Relaxed structures: In2GaAsSb2

In In2GaAsSb2, one In atom in 8 (next to 3 As and 1 Sb) was replaced by Al or Zn. All runs used one cell of 24 atoms, in which the atoms and the lattice relaxed.

Al substituting for In (next to 3 As and 1 Sb) in In2GaAsSb2 (P3m1), 1 in 8, relaxed in PBE (VASP):
{"group": "P3m1", "cell": {"a": 8.922, "c": 10.949}, "sites": [["Al", "1a", 0, 0, 0.3545], ["As", "1c", "2/3", "1/3", 0.4301], ["As", "3d", 0.1594, 0.3188, 0.4232], ["Ga", "1c", "2/3", "1/3", 0.6583], ["Ga", "3d", 0.165, 0.33, 0.6512], ["In", "1b", "1/3", "2/3", 0.9868], ["In", "3d", 0.3287, 0.1643, 0.9957], ["In", "3d", 0.5001, 0.0003, 0.3511], ["Sb", "1a", 0, 0, 0.1062], ["Sb", "1b", "1/3", "2/3", 0.7255], ["Sb", "3d", 0.0013, 0.5007, 0.0899], ["Sb", "3d", 0.3316, 0.1658, 0.7351]]}

Zn substituting for In (next to 3 As and 1 Sb) in In2GaAsSb2 (P3m1), 1 in 8, relaxed in PBE (VASP):
{"group": "P3m1", "cell": {"a": 8.875, "c": 11.008}, "sites": [["As", "1c", "2/3", "1/3", 0.4276], ["As", "3d", 0.1591, 0.3181, 0.423], ["Ga", "1c", "2/3", "1/3", 0.6538], ["Ga", "3d", 0.1666, 0.3331, 0.6478], ["In", "1b", "1/3", "2/3", 0.9889], ["In", "3d", 0.0052, 0.5026, 0.3559], ["In", "3d", 0.3246, 0.1623, 0.9908], ["Sb", "1a", 0, 0, 0.1104], ["Sb", "1b", "1/3", "2/3", 0.7302], ["Sb", "3d", 0.3315, 0.1658, 0.7328], ["Sb", "3d", 0.5009, 0.0017, 0.0935], ["Zn", "1a", 0, 0, 0.3579]]}
